Trigonal CaNi2As2O8 from first principles

The starting structure is that of BaNi2P2O8 (R-3), with P replaced by As, and Ba replaced by Ca.

Method
VASP relaxed the atoms and the lattice in PBE+U, with PBE PAW potentials (O, Ca_pv, Ni_pv, As), a 520 eV cutoff, Gaussian smearing of 0.05 eV, U = 6.2 eV on Ni d and 5×5×5 k-points along the computed cell's own vectors. r2SCAN was run once at that geometry, with no U, from the same starting spins. The spins are collinear and spin–orbit coupling is left out, so no moment has an orbital part. An atom's moment is the part within a sphere round it, so the atoms' moments needn't add up to the cell's. In a test, such moments on V to Ni lay typically 0.2 to 0.4 μB from measured ordered moments. In a test, a search of spin orders like the one below ended with antiparallel spins for three in four known antiferromagnets, and with parallel ones for seven in eight ferromagnets.

Computing times, on virtual CPUs of a shared server
Method | k-points | Work | Runs | Total CPU time
PBE+U (VASP) | 5×5×5 | 1 cell of 13 atoms, relaxed | 7 | 2.5 h
r2SCAN (VASP) | 5×5×5 | 1 cell of 13 atoms, fixed geometry | 1 | 14 min
A total includes any relaxation, mostly from another method's geometry, and further runs for band edges, spin states, other properties or references, whose cells and meshes can differ.

A machine-learned potential finds that the relaxed structure, once disturbed, distorts and gains about 7 meV per atom or more. The PBE+U formation energy is against the pure elements, each relaxed by the same method but with no U on Ni. It includes the fitted corrections of Wang et al. (2021) that the Materials Project uses: −0.687 eV for each O and −2.541 eV for each Ni. In a test on known compounds, such values lay typically 0.05 eV per atom from measured enthalpies, and over 0.18 in one case of ten. It doesn't show whether the crystal is stable against other compounds.

Structure
The crystal is trigonal (R-3). Its 13-atom cell in JSON:
{"lattice_angstrom": [[2.4931, 4.3181, 0.0], [-2.4931, 4.3181, 0.0], [0.0, -2.8787, 7.2404]], "species": ["O", "O", "O", "O", "O", "O", "O", "O", "Ca", "Ni", "Ni", "As", "As"], "fractional": [[0.3411, 0.3411, 0.0234], [0.6589, 0.6589, 0.9766], [0.879, 0.2149, 0.6693], [0.5754, 0.879, 0.6693], [0.2149, 0.5754, 0.6693], [0.121, 0.7851, 0.3307], [0.4246, 0.121, 0.3307], [0.7851, 0.4246, 0.3307], [0.0, 0.0, 0.0], [0.1713, 0.1713, 0.514], [0.8287, 0.8287, 0.486], [0.4186, 0.4186, 0.2558], [0.5814, 0.5814, 0.7442]]}

Spin moments in μB, in the same order of atoms:
PBE+U: 0.00 0.00 0.00 0.00 0.00 0.00 0.00 0.00 0.00 1.79 −1.79 0.00 0.00
r2SCAN: 0.00 0.00 0.00 0.00 0.00 0.00 0.00 0.00 0.00 1.69 −1.69 0.00 0.00

Results
Net spin moment of the 13-atom cell: PBE+U gives 0.00 μB, r2SCAN gives 0.00 μB
Formation energy: PBE+U gives −1.872 eV/atom
Volume: PBE+U gives 11.99 Å³ per atom

In PBE+U the state given has antiparallel spins that cancel, and a gap at the computed k-points. Its spins started with sizes of 3 μB on Ni. The crystal was first relaxed from a start with parallel spins, and two other patterns of signs were then tried at that geometry. The lower lay 2 meV per atom of Ni below the first state, so it was relaxed in its turn and is the one given. The first had parallel spins, with a net moment of 4.00 μB for this cell. So small a difference leaves the true order open. The relaxation kept the symmetry of the atoms and their starting spins. Any distortions of under 0.02 Å were then averaged out.